Sn3N4 (I-43d)

Sn3N4 was modelled from Ge3N4 (P63/m) by relaxing it anew from a structure of space group I-43d, then replacing Ge by Sn.

The geometry is from PBE (GPAW, 850 eV cutoff) under symmetry constraints. Single-point runs followed with the hybrid HSE06@PBE (GPAW). Values from the machine-learned potential PET-OMat-S+D3(BJ) follow a separate relaxation.

Computing times, on virtual CPUs of a shared server
Method | k-points | One run
PBE (GPAW) | 5×5×5 | 6.7 min on 2 CPUs
HSE06@PBE (GPAW) | 3×3×3 | 3.7 min on 6 CPUs
PET-OMat-S+D3(BJ) | n/a | under 1 s on 1 CPU
One run is the wall time to compute the 14-atom cell from scratch, at fixed geometry with those k-points, plus any analysis of its bands, orbitals and charges, which differs between methods.

The crystal is cubic (I-43d). Its primitive cell in POSCAR format:
Sn3N4
1.0
-3.76 3.76 -3.76
3.76 3.76 3.76
3.76 -3.76 -3.76
N Sn
8 6
Direct
0.9787 0.9787 0.4787
0.0213 0.5 0.5
0 0.5213 0
0.5 0 0.0213
0 0.0213 0
0.4787 0.4787 0.9787
0.5 0 0.5213
0.5213 0.5 0.5
0.875 0.125 0.25
0.25 0.625 0.875
0.75 0.875 0.625
0.625 0.375 0.75
0.375 0.25 0.125
0.125 0.75 0.375

Sn has 4 N at 2.07 Å.

At 0 K, PET-OMat-S+D3(BJ) finds no imaginary vibration at the zone centre. In PBE it is unstable against its elements.

Method | Band gap (eV) | Formation energy (eV/atom) | Volume per atom (Å³) | Bulk modulus (GPa)
PBE | 0.24 | 0.356 | 15.19 | n/a
HSE06@PBE | 0.64 | n/a | n/a | n/a
PET-OMat-S+D3(BJ) | n/a | 0.143 | 14.78 | 71

The PBE gap is so narrow that the bands may be crossed or inverted.

A sample of this composition has been made, with a cell that fits Fd-3m (Shemkunas et al., 2002).